Relaxed structures: MnGeO3

One point defect at a time was put into MnGeO3: Mn vacancy; Mn-on-Ge antisite; O interstitial. The perfect cell has 40 atoms. Its lattice was held, and the atoms relaxed.

MnGeO3 (R3c), spin-polarized, relaxed in PBE (Quantum ESPRESSO):
{"group": "R3c", "cell": {"a": 5.189, "c": 13.327}, "sites": [["Ge", "6a", 0, 0, 0.3528], ["Mn", "6a", 0, 0, 0.129], ["O", "18b", 0.0608, 0.3457, 0.4227]]}

A neutral Mn vacancy in MnGeO3 (R3c), 40-atom cell, spin-polarized, relaxed in PBE (Quantum ESPRESSO):
39
Lattice="5.1888 2.9958 -4.4422 0 5.9916 4.4422 5.1888 -2.9958 4.4422" pbc="T T T"
Ge 5.182 2.982 -2.338
O 4.322 1.694 -1.218
O 6.836 2.935 -1.244
O 4.413 4.46 -1.225
Ge 2.739 1.526 -0.328
Ge 7.74 1.606 -0.312
Ge 5.148 5.889 -0.242
O 3.583 0.238 0.967
O 8.404 2.955 0.987
O 3.626 5.773 1.035
O 8.74 0.301 1.129
O 6.123 4.843 1.099
O 5.757 7.485 1.069
O 1.06 1.28 1.164
O 6.38 1.289 1.177
O 3.102 2.815 1.166
Ge 5.191 0.003 1.926
Ge 7.764 4.481 1.889
Ge 2.607 4.484 1.95
Mn 2.562 1.511 2.471
Mn 7.79 1.477 2.482
Mn 5.227 5.946 2.634
O 4.487 1.415 3.225
O 6.866 3.182 3.228
O 4.26 -1.236 3.258
O 6.788 -0.194 3.31
O 1.603 3.228 3.286
O 4.124 4.285 3.261
O 9.301 4.277 3.269
O 2.013 5.961 3.258
O 7.184 6.01 3.308
Ge 5.175 2.968 4.136
Mn 5.242 -0.042 4.914
Mn 2.533 4.474 4.911
Mn 7.81 4.529 4.889
O 6.13 1.751 5.471
O 3.655 2.795 5.481
O 5.806 4.442 5.457
Mn 5.188 2.967 7.151

A neutral Mn-on-Ge antisite in MnGeO3 (R3c), 40-atom cell, spin-polarized, relaxed in PBE (Quantum ESPRESSO):
40
Lattice="5.1888 2.9958 -4.4422 0 5.9916 4.4422 5.1888 -2.9958 4.4422" pbc="T T T"
Mn 5.185 3.016 -2.636
O 4.598 4.558 -1.185
O 4.214 1.787 -1.013
O 6.695 2.743 -1.039
Ge 5.2 6.032 -0.293
Ge 7.762 1.446 -0.225
Ge 2.563 1.511 -0.233
Mn 5.169 3.004 0.231
O 8.569 0.199 0.963
O 1.193 1.445 1.01
O 3.366 3.052 1.015
O 6.091 4.584 1.001
O 5.86 7.277 0.958
O 3.518 0.232 1.149
O 6.172 1.312 1.057
O 8.389 2.913 1.11
O 3.63 5.864 1.123
Ge 7.74 4.468 1.941
Ge 5.188 0.02 1.984
Ge 2.629 4.507 1.966
Mn 2.555 1.436 2.726
Mn 7.819 1.479 2.708
Mn 5.147 6.068 2.681
O 6.741 -0.188 3.233
O 1.684 3.249 3.19
O 7.128 5.921 3.186
O 4.238 -1.237 3.328
O 4.577 1.438 3.319
O 6.848 3.26 3.342
O 4.147 4.328 3.34
O 9.283 4.335 3.298
O 2.006 5.914 3.328
Ge 5.175 2.99 4.202
Mn 7.718 4.483 4.825
Mn 5.179 0.024 4.931
Mn 2.616 4.483 4.881
O 6.146 1.764 5.508
O 3.604 2.785 5.483
O 5.789 4.432 5.517
Mn 5.19 3.009 7.178

A neutral O interstitial in MnGeO3 (R3c), 40-atom cell, spin-polarized, relaxed in PBE (Quantum ESPRESSO):
41
Lattice="5.1888 2.9958 -4.4422 0 5.9916 4.4422 5.1888 -2.9958 4.4422" pbc="T T T"
Ge 5.103 3.026 -2.611
O 6.653 2.256 -1.97
O 4.229 1.776 -1.213
O 4.678 4.368 -1.18
O 7.065 3.006 -0.746
Ge 2.604 1.509 -0.302
Ge 5.187 5.986 -0.313
Ge 7.889 1.428 -0.083
Mn 5.181 3.019 0.568
O 5.608 7.473 0.745
O 3.571 0.316 1.041
O 1.013 1.322 0.972
O 6.238 1.297 1.043
O 3.163 2.97 1.008
O 3.636 5.732 0.979
O 8.65 0.211 1.1
O 6.155 4.811 1.088
O 8.446 2.863 1.218
Ge 5.205 0.015 1.975
Ge 2.594 4.527 1.986
Ge 7.796 4.491 1.991
Mn 2.664 1.608 2.62
Mn 5.24 6.029 2.723
Mn 7.784 1.54 2.888
O 6.737 -0.196 3.239
O 1.633 3.266 3.201
O 9.279 4.259 3.206
O 2.024 5.952 3.239
O 4.248 -1.26 3.317
O 4.614 1.446 3.277
O 6.769 3.281 3.276
O 4.124 4.306 3.253
O 7.231 5.908 3.35
Ge 5.139 3.028 4.212
Mn 7.731 4.415 4.941
Mn 5.199 0.059 4.955
Mn 2.539 4.533 5.01
O 6.14 1.812 5.491
O 3.609 2.793 5.458
O 5.733 4.445 5.504
Mn 5.18 2.98 7.195
